AgNaSn2Br6 (R3)

AgNaSn2Br6 was derived from KNaSn2Cl6 (R3) by replacing K by Ag, then replacing Cl by Br.

How was it computed?
We optimised the atoms and lattice with plane-wave HSE06 in our DFT code, keeping the symmetry. For comparison we relaxed it with r2SCAN (our DFT code) and the machine-learned potential SevenNet-0.

Computing times, on virtual CPUs of a shared AMD EPYC server
Method | k-points | One run
HSE06 (our DFT code) | 3×3×3 | 66 s on 2 CPUs
r2SCAN (our DFT code) | 5×5×5 | 2 min on 1 CPU
r2SCAN+D3(BJ) (VASP) | 5×5×5 | not given
SCAN+rVV10 (VASP) | 5×5×5 | not given
SevenNet-0 | n/a | under 1 s on 1 CPU
One run is the wall time to compute the 10-atom cell from scratch, at fixed geometry with those k-points, plus any analysis of its bands, orbitals and charges, which differs between methods. Semilocal runs correct the energies, forces and stresses of HSE06 (our DFT code) for a coarse k-mesh, and a single run's time leaves them out.

The formation energy's elemental references include the Br2 molecule.

What does the calculation predict?
Property | HSE06 | r2SCAN | SevenNet-0
Band gap (eV) | 3.43 | 2.93 | n/a
Formation energy (eV/atom) | −0.967 | −1.042 | −0.961
Volume per atom (Å³) | 34.77 | 33.58 | 34.29
Bulk modulus (GPa) | n/a | n/a | 6
Harmonic-mean electron mass (m_e) | n/a | 0.799 | n/a

In HSE06 the gap is indirect. PBEsol in our DFT code disagrees on the band gap, giving 2.04 eV.

What is known of its stability?
At 0 K, HSE06 finds no imaginary vibration at the zone centre.

Where are the atoms?
The crystal is trigonal (R3). Its primitive cell in JSON:
{"lattice_angstrom": [[3.8248, 2.2082, 6.862], [-3.8248, 2.2082, 6.862], [0.0, -4.4165, 6.862]], "species": ["Na", "Br", "Br", "Br", "Br", "Br", "Br", "Ag", "Sn", "Sn"], "fractional": [[0.5196, 0.5196, 0.5196], [0.3171, 0.8925, 0.6583], [0.8925, 0.6583, 0.3171], [0.6583, 0.3171, 0.8925], [0.8166, 0.1519, 0.3887], [0.1519, 0.3887, 0.8166], [0.3887, 0.8166, 0.1519], [0.0116, 0.0116, 0.0116], [0.7044, 0.7044, 0.7044], [0.1993, 0.1993, 0.1993]]}